Relaxed structures: Co2HfSi2

Biaxial strain was applied to Co2HfSi2 in the (001) plane. Positive strain is tensile. Indices refer to the conventional cell of the ordered crystal (I4/mmm). The atoms and the rest of the lattice relaxed, so that the only stress is the imposed one.

Co2HfSi2 (I4/mmm), -2.4% biaxial strain in the (001) plane, relaxed in PBEsol (VASP):
{"group": "I4/mmm", "cell": {"a": 3.6, "c": 9.697}, "sites": [["Co", "4d", 0, 0.5, 0.25], ["Hf", "2a", 0, 0, 0], ["Si", "4e", 0, 0, 0.3803]]}

Co2HfSi2 (I4/mmm), -1.2% biaxial strain in the (001) plane, relaxed in PBEsol (VASP):
{"group": "I4/mmm", "cell": {"a": 3.645, "c": 9.609}, "sites": [["Co", "4d", 0, 0.5, 0.25], ["Hf", "2a", 0, 0, 0], ["Si", "4e", 0, 0, 0.3795]]}

Co2HfSi2 (I4/mmm), +1.2% biaxial strain in the (001) plane, relaxed in PBEsol (VASP):
{"group": "I4/mmm", "cell": {"a": 3.733, "c": 9.428}, "sites": [["Co", "4d", 0, 0.5, 0.25], ["Hf", "2a", 0, 0, 0], ["Si", "4e", 0, 0, 0.3776]]}

Co2HfSi2 (I4/mmm), +2.4% biaxial strain in the (001) plane, relaxed in PBEsol (VASP):
{"group": "I4/mmm", "cell": {"a": 3.778, "c": 9.328}, "sites": [["Co", "4d", 0, 0.5, 0.25], ["Hf", "2a", 0, 0, 0], ["Si", "4e", 0, 0, 0.3764]]}

Co2HfSi2 (I4/mmm), +2.4% biaxial strain in the (001) plane, other dimensions held, relaxed in PBEsol (VASP):
{"group": "I4/mmm", "cell": {"a": 3.778, "c": 9.522}, "sites": [["Co", "4d", 0, 0.5, 0.25], ["Hf", "2a", 0, 0, 0], ["Si", "4e", 0, 0, 0.377]]}
